Relaxed structures from a DFT study of Cu on Ga's site in Ga2O3 (C2/m)

They can include metastable forms and reference structures, such as a clean host or a free molecule. Learned potentials proposed many of the starting structures, and made any amorphous part.

A periodic cell (CuGa31O48, charge +2), relaxed in r2SCAN:
80
Lattice="7.5168 1.5199 -5.6385 -6.1282 7.5993 -0.0024 4.7396 7.5993 5.6432" pbc="T T T"
O 3.43 6.088 -5.304
Ga 5.317 3.032 -4.604
Ga 5.301 6.048 -4.61
O 7.23 3.033 -4.261
O 1.108 7.615 -4.271
Ga 8.217 4.56 -3.983
Ga 2.093 6.085 -3.989
Ga 2.1 9.125 -3.933
O 4.911 7.619 -3.458
O 4.94 1.518 -3.44
O 4.929 4.557 -3.44
O 2.579 3.05 -2.206
O 2.582 6.093 -2.21
O 8.68 7.604 -2.214
O 2.578 9.125 -2.176
O 2.577 12.153 -2.211
Ga 5.416 4.561 -1.666
Ga -0.671 6.087 -1.679
Ga -0.679 9.111 -1.688
Ga 5.422 10.613 -1.654
Ga 5.426 7.607 -1.649
O 0.302 4.561 -1.36
O 6.421 6.081 -1.413
O 6.428 9.113 -1.37
O 0.289 10.64 -1.375
O 6.417 12.142 -1.409
O 0.305 7.602 -1.344
Ga 2.2 1.538 -1.069
Ga 2.21 4.572 -1.036
Ga 8.332 6.083 -1.04
Ga 2.215 7.607 -1.026
Ga 8.339 9.113 -1.034
Ga 2.202 10.643 -1.027
O 4.085 4.568 -0.352
O 10.221 9.118 -0.353
O 4.09 10.63 -0.351
O 4.092 13.681 -0.352
O -2.03 6.106 -0.342
O 4.092 7.601 -0.346
O -2.032 9.107 -0.35
O 8.169 10.643 0.344
O 2.036 12.159 0.348
O 2.044 3.031 0.351
O 2.02 6.091 0.359
O -4.027 7.598 0.396
O 8.161 7.595 0.354
O 2.019 9.116 0.369
Cu -2.209 7.595 0.979
Ga -2.209 10.664 1.032
Ga 3.926 12.161 1.042
Ga 3.924 15.201 1.033
Ga 3.925 6.088 1.06
Ga 3.926 9.12 1.062
O -0.316 4.554 1.361
O 5.834 6.081 1.382
O -0.378 7.598 1.413
O 5.836 9.125 1.392
O -0.314 10.648 1.367
O 5.842 12.164 1.36
Ga 0.683 6.066 1.659
Ga 6.832 7.603 1.67
Ga 0.68 9.133 1.66
Ga 6.839 10.643 1.651
Ga 0.705 12.164 1.654
O 3.549 4.554 2.211
O 3.566 7.6 2.211
O -2.589 9.077 2.171
O 3.569 10.646 2.209
O 3.574 13.685 2.206
O 1.164 9.105 3.424
O 1.192 12.152 3.435
O 1.176 15.198 3.456
Ga 4.035 7.595 3.979
Ga 4.049 10.631 3.979
Ga -2.095 12.155 3.982
O 5.045 9.108 4.293
O -1.087 13.676 4.281
Ga 0.813 10.623 4.591
Ga 0.809 13.662 4.57
O 2.706 10.639 5.278

A periodic cell (CuGa31O48, charge -1, atomic moments summing to 1 μB), relaxed in r2SCAN:
80
Lattice="7.5168 1.5199 -5.6385 -6.1282 7.5993 -0.0024 4.7396 7.5993 5.6432" pbc="T T T"
O 3.414 6.038 -5.308
Ga 5.337 3.025 -4.608
Ga 5.302 6.072 -4.576
O 7.251 3.029 -4.26
O 1.129 7.613 -4.268
Ga 8.238 4.558 -3.967
Ga 2.119 6.088 -3.97
Ga 2.161 9.123 -3.977
O 4.976 1.513 -3.455
O 4.957 4.513 -3.438
O 4.805 7.423 -3.359
O 2.519 3.061 -2.229
O 2.517 6.074 -2.185
O 8.705 7.594 -2.203
O 2.573 9.117 -2.189
O 2.59 12.166 -2.197
Ga 5.431 4.561 -1.665
Ga 5.409 7.567 -1.672
Ga -0.687 9.149 -1.68
Ga 5.419 10.62 -1.705
Ga -0.71 6.088 -1.649
O 0.285 4.563 -1.365
O 0.287 7.615 -1.367
O 6.412 9.096 -1.382
O 0.333 10.658 -1.39
O 6.43 12.136 -1.387
O 6.444 6.066 -1.343
Ga 2.245 1.525 -1.054
Ga 8.329 9.111 -1.052
Ga 2.194 4.557 -1.04
Ga 8.347 6.081 -1.041
Ga 2.199 7.599 -1.035
Ga 2.224 10.642 -1.043
O -2.039 9.297 -0.459
O 4.092 4.595 -0.362
O -2.036 6.009 -0.361
O 10.236 9.111 -0.365
O 4.107 10.637 -0.352
O 4.113 13.683 -0.358
O 4.088 7.599 -0.335
O 2.022 3.068 0.341
O -4.08 7.604 0.317
O 8.169 10.618 0.343
O 2.029 6.086 0.367
O 8.183 7.596 0.354
O 2.038 9.123 0.365
O 2.06 12.16 0.363
Ga 3.928 6.081 1.045
Cu -2.215 7.581 1.032
Ga 3.933 9.117 1.044
Ga -2.199 10.623 1.018
Ga 3.944 12.164 1.048
Ga 3.956 15.199 1.04
O -0.3 4.545 1.403
O 5.845 6.081 1.381
O -0.308 7.59 1.406
O 5.844 9.113 1.367
O -0.284 10.646 1.363
O 5.845 12.174 1.356
Ga 6.827 10.646 1.642
Ga 0.682 6.078 1.664
Ga 6.848 7.599 1.662
Ga 0.679 9.107 1.657
Ga 0.713 12.158 1.661
O 3.583 4.561 2.194
O 3.584 7.6 2.211
O -2.61 9.167 2.194
O 3.592 10.639 2.206
O 3.593 13.687 2.204
O 1.18 9.11 3.429
O 1.187 12.146 3.43
O 1.203 15.189 3.426
Ga 4.065 7.589 3.981
Ga 4.054 10.631 3.985
Ga -2.073 12.141 3.963
O 5.057 9.111 4.262
O -1.072 13.662 4.257
Ga 0.82 10.626 4.59
Ga 0.845 13.673 4.606
O 2.714 10.609 5.286

A periodic cell (CuGa31O48, charge +1, atomic moments summing to 1 μB), relaxed in r2SCAN:
80
Lattice="7.5168 1.5199 -5.6385 -6.1282 7.5993 -0.0024 4.7396 7.5993 5.6432" pbc="T T T"
O 3.422 6.075 -5.296
Ga 5.319 3.038 -4.598
Ga 5.31 6.076 -4.611
O 7.226 3.035 -4.26
O 1.099 7.607 -4.269
Ga 8.22 4.559 -3.974
Ga 2.092 6.084 -3.983
Ga 2.108 9.121 -3.962
O 4.919 7.616 -3.455
O 4.947 1.519 -3.434
O 4.944 4.565 -3.439
O 2.57 3.038 -2.202
O 2.573 6.082 -2.206
O 8.696 7.6 -2.208
O 2.564 9.119 -2.19
O 2.567 12.157 -2.202
Ga 5.424 4.562 -1.663
Ga -0.688 6.078 -1.666
Ga 5.426 7.609 -1.671
Ga -0.692 9.108 -1.668
Ga 5.421 10.619 -1.671
O 0.304 4.556 -1.366
O 6.421 6.085 -1.394
O 0.304 7.595 -1.365
O 6.432 9.116 -1.368
O 0.291 10.637 -1.37
O 6.42 12.142 -1.387
Ga 2.203 1.519 -1.043
Ga 2.212 4.565 -1.033
Ga 8.332 6.082 -1.041
Ga 2.21 7.6 -1.032
Ga 8.341 9.116 -1.038
Ga 2.204 10.639 -1.035
O 4.093 4.557 -0.35
O -2.033 6.072 -0.359
O 4.096 7.6 -0.355
O -2.035 9.111 -0.351
O 10.224 9.117 -0.35
O 4.094 10.633 -0.353
O 4.094 13.678 -0.352
O 2.036 3.039 0.352
O 2.033 6.082 0.358
O -4.082 7.595 0.353
O 8.165 7.597 0.355
O 2.031 9.118 0.364
O 8.169 10.638 0.353
O 2.036 12.158 0.351
Ga 3.927 6.083 1.048
Cu -2.211 7.597 0.985
Ga 3.926 9.119 1.049
Ga -2.21 10.637 1.039
Ga 3.925 12.158 1.04
Ga 3.924 15.198 1.04
O -0.304 4.556 1.37
O 5.832 6.08 1.379
O -0.322 7.599 1.398
O 5.835 9.123 1.38
O -0.304 10.644 1.372
O 5.836 12.16 1.371
Ga 0.687 6.08 1.659
Ga 6.832 7.601 1.665
Ga 0.686 9.12 1.66
Ga 6.836 10.64 1.659
Ga 0.703 12.161 1.658
O 3.559 4.553 2.205
O 3.569 7.599 2.208
O -2.594 9.103 2.19
O 3.57 10.642 2.209
O 3.57 13.679 2.207
O 1.178 9.115 3.431
O 1.182 12.153 3.435
O 1.176 15.197 3.441
Ga 4.039 7.591 3.981
Ga 4.045 10.633 3.983
Ga -2.093 12.149 3.977
O 5.041 9.111 4.276
O -1.089 13.669 4.27
Ga 0.814 10.629 4.597
Ga 0.818 13.671 4.591
O 2.706 10.637 5.285

A periodic cell (CuGa63O96, atomic moments summing to 1.9 μB), relaxed in r2SCAN:
160
Lattice="0 -12.1589 0 10.8679 0 5.6456 -2.7772 -6.0795 11.2817" pbc="T T T"
O -0.29 -10.642 1.378
O -0.299 -7.598 1.376
O -0.299 -4.556 1.376
O -0.289 -1.511 1.378
Ga 0.723 -12.155 1.673
Ga 0.701 -9.117 1.661
Ga 0.699 -6.076 1.661
Ga 0.702 -3.035 1.661
O 3.527 -10.638 2.196
O 3.56 -7.603 2.205
O 3.56 -4.559 2.206
O 3.525 -1.524 2.198
O 1.179 -12.159 3.446
O 1.176 -9.12 3.436
O 1.175 -6.08 3.435
O 1.176 -3.039 3.436
Ga 4.032 -10.651 3.965
Ga 4.037 -7.606 3.979
Ga 4.037 -4.561 3.979
Ga 4.034 -1.515 3.966
O 5.034 -12.162 4.268
O 5.032 -9.128 4.261
O 5.033 -6.083 4.267
O 5.032 -3.037 4.263
Ga 0.817 -13.679 4.598
Ga 6.945 -12.159 4.596
Ga 0.816 -10.639 4.598
Ga 6.943 -9.122 4.598
Ga 0.816 -7.599 4.594
Ga 6.943 -6.08 4.598
Ga 0.816 -4.56 4.594
Ga 6.943 -3.037 4.598
O 2.705 -13.679 5.286
O 8.832 -12.16 5.292
O 2.705 -10.639 5.286
O 8.832 -9.121 5.294
O 2.703 -7.6 5.289
O 8.829 -6.08 5.293
O 2.703 -4.56 5.289
O 8.832 -3.039 5.294
O 0.645 -12.159 5.998
O 6.776 -10.64 5.997
O 0.646 -9.119 5.994
O 6.772 -7.601 5.996
O 0.646 -6.079 5.993
O 6.772 -4.558 5.997
O 0.646 -3.04 5.994
O 6.776 -1.518 5.997
Ga 2.534 -12.159 6.685
Ga 8.666 -10.643 6.691
Ga 2.535 -9.12 6.686
Ga 8.66 -7.6 6.691
Ga 2.533 -6.079 6.687
Ga 8.66 -4.559 6.691
Ga 2.535 -3.039 6.686
Ga 8.666 -1.518 6.691
O -1.688 -13.676 7.017
O 4.443 -12.156 7.019
O -1.688 -10.636 7.017
O 4.443 -9.116 7.018
O -1.688 -7.597 7.016
O 4.442 -6.077 7.02
O -1.688 -4.557 7.016
O 4.443 -3.037 7.019
Ga -0.689 -15.195 7.302
Ga 5.442 -13.675 7.305
Ga -0.689 -12.156 7.305
Ga 5.442 -10.636 7.305
Ga -0.689 -9.116 7.301
Ga 5.44 -7.596 7.307
Ga -0.689 -6.076 7.302
Ga 5.441 -4.556 7.307
O 2.174 -13.679 7.845
O 2.174 -10.639 7.845
O 8.304 -9.121 7.85
O 2.175 -7.599 7.847
O 2.175 -4.56 7.847
O 8.302 -12.16 7.852
O 8.3 -6.08 7.851
O 8.304 -3.038 7.851
O -0.213 -15.199 9.075
O 5.915 -13.679 9.08
O -0.215 -12.159 9.079
O 5.915 -10.639 9.08
O -0.212 -9.12 9.075
O 5.913 -7.599 9.082
O -0.212 -6.08 9.075
O 5.913 -4.56 9.082
Ga 2.648 -13.681 9.62
Ga 8.778 -12.163 9.624
Ga 2.648 -10.643 9.619
Ga 8.775 -9.123 9.624
Ga 2.651 -7.602 9.62
Ga 8.775 -6.083 9.625
Ga 2.652 -4.564 9.621
Ga 8.776 -3.043 9.625
O 3.646 -15.201 9.908
O 9.775 -13.683 9.913
O 3.647 -12.162 9.908
O 9.774 -10.642 9.913
O 3.646 -9.122 9.909
O 9.774 -7.603 9.912
O 3.646 -6.083 9.913
O 9.774 -4.563 9.912
Ga -0.573 -16.718 10.234
Ga 5.555 -15.198 10.241
Ga -0.575 -13.679 10.237
Ga 5.556 -12.159 10.239
Ga -0.574 -10.639 10.238
Ga 5.555 -9.12 10.24
Ga -0.572 -7.601 10.234
Ga 5.554 -6.08 10.242
O 1.309 -16.702 10.923
O 7.441 -15.2 10.934
O 1.314 -13.679 10.929
O 7.443 -12.159 10.934
O 1.315 -10.639 10.929
O 7.441 -9.118 10.934
O 1.31 -7.62 10.924
O 7.44 -6.08 10.935
O -0.747 -15.196 11.63
O 5.384 -13.678 11.638
O -0.743 -12.159 11.635
O 5.384 -10.639 11.638
O -0.746 -9.122 11.63
O 5.38 -7.6 11.64
O -0.741 -6.08 11.625
O 5.38 -4.56 11.64
Ga 1.142 -15.202 12.324
Ga 7.27 -13.678 12.333
Ga 1.143 -12.159 12.329
Ga 7.27 -10.639 12.333
Ga 1.142 -9.117 12.325
Ga 7.268 -7.599 12.334
Cu 1.142 -6.082 12.281
Ga 7.268 -4.559 12.334
O 3.049 -15.196 12.66
O 3.052 -12.157 12.66
O 3.048 -9.118 12.662
O 3.043 -6.078 12.675
Ga 4.039 -16.719 12.948
Ga 4.05 -13.677 12.947
Ga 4.05 -10.635 12.948
Ga 4.04 -7.594 12.949
O 6.912 -15.198 13.492
O 6.911 -12.159 13.492
O 6.912 -9.12 13.492
O 6.913 -6.08 13.493
O 4.529 -16.718 14.72
O 4.524 -13.68 14.722
O 4.524 -10.638 14.722
O 4.529 -7.6 14.721
Ga 7.387 -15.203 15.266
Ga 7.385 -12.163 15.265
Ga 7.387 -9.123 15.266
Ga 7.387 -6.084 15.266
O 8.387 -16.723 15.551
O 8.384 -13.681 15.551
O 8.385 -10.643 15.551
O 8.387 -7.603 15.551

A periodic cell (CuGa63O96, charge +2), relaxed in r2SCAN:
160
Lattice="0 -12.1589 0 10.8679 0 5.6456 -2.7772 -6.0795 11.2817" pbc="T T T"
O -0.282 -10.648 1.371
O -0.296 -7.599 1.371
O -0.295 -4.554 1.367
O -0.283 -1.507 1.368
Ga 0.703 -12.158 1.71
Ga 0.697 -9.116 1.659
Ga 0.696 -6.076 1.664
Ga 0.697 -3.036 1.657
O 3.546 -10.675 2.176
O 3.549 -7.609 2.212
O 3.547 -4.557 2.214
O 3.532 -1.496 2.182
O 1.196 -9.129 3.428
O 1.18 -6.08 3.435
O 1.198 -3.029 3.428
O 1.195 -12.159 3.461
Ga 4.034 -10.661 3.988
Ga 4.033 -7.604 3.987
Ga 4.035 -4.568 3.988
Ga 4.031 -1.51 3.991
O 5.024 -9.138 4.242
O 5.023 -3.032 4.243
O 5.036 -12.165 4.259
O 5.032 -6.086 4.267
Ga 0.81 -13.679 4.61
Ga 6.945 -12.163 4.61
Ga 0.808 -10.637 4.608
Ga 6.944 -9.123 4.6
Ga 0.818 -7.6 4.594
Ga 6.944 -6.082 4.597
Ga 0.82 -4.562 4.595
Ga 6.942 -3.042 4.601
O 2.701 -13.677 5.287
O 8.826 -12.161 5.293
O 2.703 -10.641 5.285
O 8.829 -9.129 5.292
O 2.702 -7.6 5.293
O 8.829 -6.081 5.294
O 2.703 -4.56 5.293
O 8.829 -3.033 5.292
O 0.644 -12.158 6.002
O 6.771 -10.641 5.992
O 0.649 -9.12 5.991
O 6.771 -7.606 5.993
O 0.648 -6.081 5.997
O 6.771 -4.557 5.993
O 0.65 -3.04 5.99
O 6.77 -1.523 5.993
Ga 2.531 -12.158 6.693
Ga 8.661 -10.642 6.695
Ga 2.533 -9.117 6.687
Ga 8.659 -7.6 6.693
Ga 2.533 -6.079 6.682
Ga 8.658 -4.561 6.693
Ga 2.535 -3.041 6.687
Ga 8.66 -1.519 6.694
O -1.685 -13.68 7.021
O 4.44 -12.156 7.013
O -1.686 -10.632 7.024
O 4.441 -9.115 7.012
O -1.684 -7.596 7.034
O 4.438 -6.077 7.03
O -1.684 -4.558 7.032
O 4.442 -3.04 7.016
Ga -0.684 -15.198 7.294
Ga 5.438 -13.674 7.308
Ga -0.692 -12.154 7.305
Ga 5.438 -10.636 7.305
Ga -0.685 -9.115 7.295
Ga 5.442 -7.595 7.307
Ga -0.684 -6.077 7.306
Ga 5.443 -4.558 7.308
O 2.171 -13.682 7.845
O 2.17 -10.635 7.846
O 8.307 -9.123 7.85
O 2.161 -4.563 7.848
O 8.302 -12.159 7.851
O 2.164 -7.596 7.85
O 8.302 -6.08 7.853
O 8.307 -3.038 7.85
O -0.192 -15.198 9.077
O 5.908 -13.681 9.084
O -0.208 -12.159 9.08
O 5.906 -10.637 9.083
O -0.192 -9.12 9.078
O 5.907 -7.603 9.085
O -0.222 -6.08 9.098
O 5.909 -4.557 9.086
Ga 2.648 -13.676 9.615
Ga 8.77 -12.163 9.628
Ga 2.65 -10.644 9.616
Ga 8.773 -9.123 9.627
Ga 2.677 -7.59 9.601
Ga 8.784 -6.084 9.627
Ga 2.674 -4.57 9.599
Ga 8.773 -3.045 9.628
O 3.637 -15.202 9.92
O 9.775 -13.682 9.914
O 3.643 -12.161 9.914
O 9.774 -10.642 9.911
O 3.636 -9.117 9.924
O 9.779 -7.607 9.915
O 3.65 -6.079 9.944
O 9.781 -4.56 9.917
Ga -0.588 -16.701 10.214
Ga 5.56 -15.197 10.244
Ga -0.578 -13.671 10.238
Ga 5.555 -12.161 10.243
Ga -0.573 -10.647 10.239
Ga 5.559 -9.123 10.245
Ga -0.584 -7.617 10.214
Ga 5.571 -6.08 10.238
O 1.313 -16.738 10.934
O 7.438 -15.207 10.941
O 1.313 -13.685 10.928
O 7.439 -12.159 10.939
O 1.315 -10.633 10.931
O 7.438 -9.113 10.94
O 1.319 -7.574 10.942
O 7.444 -6.081 10.939
O -0.734 -15.214 11.633
O 5.381 -13.684 11.642
O -0.738 -12.16 11.639
O 5.382 -10.636 11.642
O -0.732 -9.104 11.632
O 5.367 -7.59 11.648
O 5.367 -4.57 11.648
O -0.685 -6.08 11.681
Ga 1.14 -15.174 12.317
Ga 7.268 -13.679 12.338
Ga 1.14 -12.161 12.335
Ga 7.269 -10.637 12.339
Ga 1.141 -9.149 12.322
Ga 7.272 -7.598 12.339
Cu 1.141 -6.082 12.262
Ga 7.271 -4.562 12.339
O 3.035 -15.196 12.654
O 3.043 -12.159 12.661
O 3.035 -9.123 12.658
O 2.98 -6.081 12.689
Ga 4.034 -16.707 12.944
Ga 4.049 -13.674 12.948
Ga 4.05 -10.644 12.949
Ga 4.036 -7.612 12.945
O 6.911 -15.204 13.499
O 6.912 -12.159 13.496
O 6.911 -9.115 13.499
O 6.909 -6.08 13.495
O 4.508 -16.732 14.711
O 4.519 -13.687 14.72
O 4.519 -10.637 14.721
O 4.509 -7.593 14.712
Ga 7.386 -15.202 15.271
Ga 7.388 -12.163 15.269
Ga 7.386 -9.124 15.27
Ga 7.377 -6.084 15.265
O 8.387 -16.729 15.568
O 8.39 -13.685 15.557
O 8.393 -10.64 15.556
O 8.39 -7.596 15.567

A periodic cell (CuGa63O96, charge -1, atomic moments summing to 1 μB), relaxed in r2SCAN:
160
Lattice="0 -12.1589 0 10.8679 0 5.6456 -2.7772 -6.0795 11.2817" pbc="T T T"
O -0.29 -10.647 1.385
O -0.306 -7.598 1.384
O -0.302 -4.555 1.382
O -0.286 -1.511 1.383
Ga 0.748 -12.158 1.659
Ga 0.704 -9.119 1.661
Ga 0.696 -6.077 1.662
Ga 0.713 -3.034 1.668
O 3.502 -10.58 2.21
O 3.564 -7.603 2.195
O 3.557 -4.599 2.203
O 3.413 -1.684 2.276
O 1.165 -12.158 3.449
O 1.153 -9.114 3.442
O 1.162 -6.084 3.438
O 1.129 -3.056 3.452
Ga 4.022 -10.651 3.947
Ga 4.036 -7.617 3.966
Ga 4.039 -4.568 3.971
Ga 4.017 -1.549 3.963
O 5.016 -12.177 4.268
O 5.036 -9.132 4.279
O 5.034 -6.093 4.271
O 5.044 -3.059 4.298
Ga 0.816 -13.683 4.595
Ga 6.93 -12.165 4.594
Ga 0.815 -10.637 4.597
Ga 6.941 -9.128 4.601
Ga 0.807 -7.599 4.596
Ga 6.939 -6.085 4.603
Ga 0.804 -4.566 4.6
Ga 6.945 -3.044 4.603
O 2.695 -13.681 5.306
O 8.832 -12.162 5.292
O 2.701 -10.64 5.291
O 8.835 -9.125 5.294
O 2.701 -7.601 5.282
O 8.825 -6.083 5.297
O 2.698 -4.56 5.28
O 8.836 -3.041 5.296
O 0.641 -12.156 5.999
O 6.777 -10.646 6.002
O 0.64 -9.116 5.998
O 6.773 -7.604 6.003
O 0.64 -6.082 5.995
O 6.778 -4.564 6.006
O 0.635 -3.042 5.997
O 6.78 -1.521 6.003
Ga 2.533 -12.157 6.689
Ga 8.671 -10.647 6.691
Ga 2.533 -9.118 6.686
Ga 8.66 -7.603 6.693
Ga 2.534 -6.077 6.682
Ga 8.663 -4.561 6.695
Ga 2.529 -3.033 6.686
Ga 8.673 -1.518 6.692
O -1.701 -13.663 7.001
O 4.443 -12.155 7.026
O -1.697 -10.633 7.009
O 4.442 -9.115 7.021
O -1.697 -7.593 7.008
O 4.445 -6.074 7.016
O -1.699 -4.558 7.006
O 4.442 -3.033 7.024
Ga -0.711 -15.187 7.29
Ga 5.442 -13.673 7.307
Ga -0.696 -12.15 7.303
Ga 5.44 -10.634 7.305
Ga -0.699 -9.112 7.301
Ga 5.436 -7.594 7.309
Ga -0.697 -6.074 7.304
Ga 5.438 -4.553 7.308
O 2.174 -10.635 7.849
O 2.182 -7.596 7.841
O 2.182 -4.556 7.829
O 2.17 -13.675 7.852
O 8.3 -12.161 7.852
O 8.301 -9.125 7.851
O 8.293 -6.083 7.852
O 8.305 -3.039 7.852
O -0.261 -15.173 9.055
O 5.928 -13.67 9.079
O -0.227 -12.152 9.073
O 5.916 -10.632 9.079
O -0.228 -9.124 9.068
O 5.911 -7.591 9.082
O -0.201 -6.08 9.064
O 5.915 -4.559 9.081
Ga 2.643 -13.672 9.626
Ga 8.777 -12.162 9.624
Ga 2.64 -10.631 9.627
Ga 8.77 -9.124 9.625
Ga 2.625 -7.596 9.631
Ga 8.757 -6.087 9.627
Ga 2.645 -4.533 9.61
Ga 8.776 -3.045 9.626
O 3.668 -15.179 9.888
O 9.769 -13.682 9.917
O 3.647 -12.151 9.905
O 9.768 -10.641 9.917
O 3.647 -9.113 9.902
O 9.761 -7.601 9.915
O 3.628 -6.069 9.906
O 9.758 -4.572 9.918
Ga -0.548 -16.711 10.232
Ga 5.556 -15.193 10.237
Ga -0.586 -13.673 10.237
Ga 5.551 -12.153 10.236
Ga -0.582 -10.636 10.239
Ga 5.545 -9.113 10.239
Ga -0.556 -7.595 10.247
Ga 5.534 -6.075 10.245
O 1.296 -16.55 10.836
O 7.438 -15.198 10.933
O 1.307 -13.65 10.922
O 7.438 -12.152 10.929
O 1.308 -10.652 10.929
O 7.433 -9.115 10.932
O 1.3 -7.676 10.915
O 7.425 -6.08 10.936
O -0.771 -15.167 11.619
O 5.385 -13.673 11.636
O -0.758 -12.158 11.633
O 5.38 -10.635 11.638
O -0.771 -9.148 11.614
O 5.372 -7.599 11.642
O -0.742 -6.071 11.605
O 5.375 -4.557 11.641
Ga 1.14 -15.219 12.305
Ga 7.263 -13.673 12.331
Ga 1.144 -12.169 12.321
Ga 7.264 -10.634 12.331
Ga 1.124 -9.12 12.346
Ga 7.258 -7.596 12.336
Cu 1.125 -6.094 12.324
Ga 7.258 -4.56 12.336
O 3.059 -15.197 12.656
O 3.061 -12.164 12.661
O 3.048 -9.128 12.674
O 3.037 -6.087 12.69
Ga 4.024 -16.733 12.95
Ga 4.052 -13.684 12.95
Ga 4.048 -10.64 12.952
Ga 4.025 -7.595 12.953
O 6.91 -15.195 13.491
O 6.899 -12.154 13.486
O 6.908 -9.117 13.492
O 6.91 -6.078 13.497
O 4.526 -16.722 14.724
O 4.529 -13.684 14.726
O 4.532 -10.647 14.726
O 4.531 -7.608 14.726
Ga 7.393 -15.204 15.265
Ga 7.371 -12.159 15.26
Ga 7.391 -9.119 15.266
Ga 7.396 -6.082 15.271
O 8.391 -16.721 15.544
O 8.368 -13.672 15.546
O 8.372 -10.646 15.543
O 8.39 -7.602 15.546

A periodic cell (CuGa31O48, charge +2), relaxed in HSE06:
80
Lattice="7.5168 1.5199 -5.6385 -6.1282 7.5993 -0.0024 4.7396 7.5993 5.6432" pbc="T T T"
O 3.445 6.099 -5.294
Ga 5.314 3.023 -4.603
Ga 5.318 6.027 -4.621
O 7.234 3.026 -4.27
O 1.115 7.61 -4.27
Ga 8.212 4.552 -3.979
Ga 2.098 6.084 -3.983
Ga 2.077 9.119 -3.913
O 4.967 7.672 -3.488
O 4.967 1.511 -3.435
O 4.961 4.56 -3.445
O 2.571 3.042 -2.199
O 2.568 6.096 -2.205
O 8.655 7.603 -2.217
O 2.559 9.126 -2.168
O 2.553 12.153 -2.21
Ga 5.418 4.561 -1.668
Ga -0.649 6.094 -1.689
Ga -0.659 9.105 -1.688
Ga 5.439 7.621 -1.632
Ga 5.435 10.615 -1.632
O 0.291 4.563 -1.36
O 6.402 6.089 -1.415
O 6.427 9.119 -1.382
O 0.272 10.639 -1.365
O 6.406 12.146 -1.417
O 0.305 7.602 -1.339
Ga 2.173 1.547 -1.082
Ga 2.207 4.575 -1.048
Ga 8.327 6.08 -1.046
Ga 2.218 7.604 -1.023
Ga 8.338 9.111 -1.04
Ga 2.196 10.65 -1.026
O 4.084 4.556 -0.356
O 4.096 7.603 -0.354
O 10.217 9.118 -0.355
O 4.088 10.633 -0.36
O 4.087 13.681 -0.356
O -2.028 6.156 -0.326
O -2.031 9.048 -0.323
O 8.168 10.646 0.348
O 2.053 3.019 0.362
O 2.02 6.087 0.369
O -4.007 7.597 0.431
O 8.16 7.595 0.357
O 2.015 9.11 0.38
O 2.033 12.159 0.352
Cu -2.205 7.597 0.964
Ga -2.204 10.688 1.031
Ga 3.931 12.164 1.046
Ga 3.927 15.196 1.031
Ga 3.928 6.093 1.063
Ga 3.929 9.123 1.064
O -0.311 4.547 1.359
O 5.839 6.081 1.38
O -0.388 7.594 1.381
O 5.845 9.125 1.39
O -0.317 10.647 1.371
O 5.85 12.167 1.368
Ga 0.679 6.055 1.659
Ga 6.831 7.602 1.669
Ga 0.674 9.138 1.659
Ga 6.838 10.645 1.658
Ga 0.699 12.161 1.652
O 3.567 4.556 2.209
O 3.584 7.602 2.209
O -2.548 9.035 2.151
O 3.588 10.647 2.202
O 3.586 13.687 2.208
O 1.141 9.103 3.421
O 1.178 12.153 3.434
O 1.14 15.197 3.466
Ga 4.029 7.599 3.98
Ga 4.045 10.639 3.97
Ga -2.101 12.157 3.984
O 5.027 9.114 4.293
O -1.104 13.679 4.283
Ga 0.809 10.619 4.583
Ga 0.783 13.648 4.555
O 2.703 10.646 5.272

A periodic cell (CuGa31O48, net moment 2 μB), relaxed in HSE06:
80
Lattice="7.5168 1.5199 -5.6385 -6.1282 7.5993 -0.0024 4.7396 7.5993 5.6432" pbc="T T T"
O 3.424 6.072 -5.285
Ga 5.324 3.038 -4.595
Ga 5.318 6.08 -4.6
O 7.237 3.035 -4.261
O 1.11 7.604 -4.264
Ga 8.218 4.559 -3.972
Ga 2.092 6.08 -3.976
Ga 2.107 9.12 -3.966
O 4.974 1.519 -3.437
O 4.971 4.559 -3.439
O 4.942 7.599 -3.448
O 2.547 3.039 -2.204
O 2.546 6.08 -2.2
O 8.679 7.598 -2.199
O 2.547 9.118 -2.19
O 2.549 12.159 -2.199
Ga 5.429 4.562 -1.664
Ga -0.695 6.08 -1.665
Ga 5.427 7.604 -1.675
Ga -0.694 9.118 -1.665
Ga 5.426 10.627 -1.676
O 0.289 4.559 -1.373
O 6.416 6.084 -1.38
O 0.288 7.599 -1.367
O 6.418 9.116 -1.373
O 0.288 10.641 -1.373
O 6.414 12.149 -1.383
Ga 2.2 1.519 -1.048
Ga 2.2 4.559 -1.043
Ga 8.328 6.081 -1.042
Ga 2.2 7.597 -1.036
Ga 8.33 9.117 -1.044
Ga 2.2 10.64 -1.039
O 4.091 4.559 -0.362
O -2.04 6.066 -0.363
O 4.094 7.599 -0.363
O -2.041 9.128 -0.364
O 10.223 9.117 -0.357
O 4.094 10.636 -0.363
O 4.095 13.678 -0.36
O 2.034 3.042 0.358
O 2.032 6.08 0.366
O -4.085 7.596 0.353
O 8.169 7.598 0.364
O 2.032 9.118 0.368
O 8.168 10.636 0.363
O 2.038 12.159 0.363
Ga 3.929 6.078 1.044
Cu -2.206 7.596 0.995
Ga 3.929 9.118 1.044
Ga -2.201 10.633 1.038
Ga 3.933 12.158 1.044
Ga 3.937 15.199 1.045
O -0.291 4.558 1.377
O 5.841 6.077 1.375
O -0.305 7.597 1.39
O 5.841 9.118 1.377
O -0.293 10.637 1.375
O 5.843 12.16 1.375
Ga 0.688 6.081 1.666
Ga 6.829 7.598 1.664
Ga 0.687 9.113 1.666
Ga 6.83 10.638 1.663
Ga 0.698 12.155 1.663
O 3.582 4.555 2.2
O 3.588 7.597 2.202
O -2.575 9.113 2.189
O 3.588 10.639 2.202
O 3.589 13.679 2.203
O 1.161 9.117 3.438
O 1.16 12.154 3.437
O 1.161 15.195 3.437
Ga 4.042 7.595 3.978
Ga 4.042 10.636 3.978
Ga -2.087 12.152 3.973
O 5.03 9.115 4.269
O -1.098 13.674 4.265
Ga 0.81 10.634 4.597
Ga 0.811 13.674 4.593
O 2.706 10.635 5.281
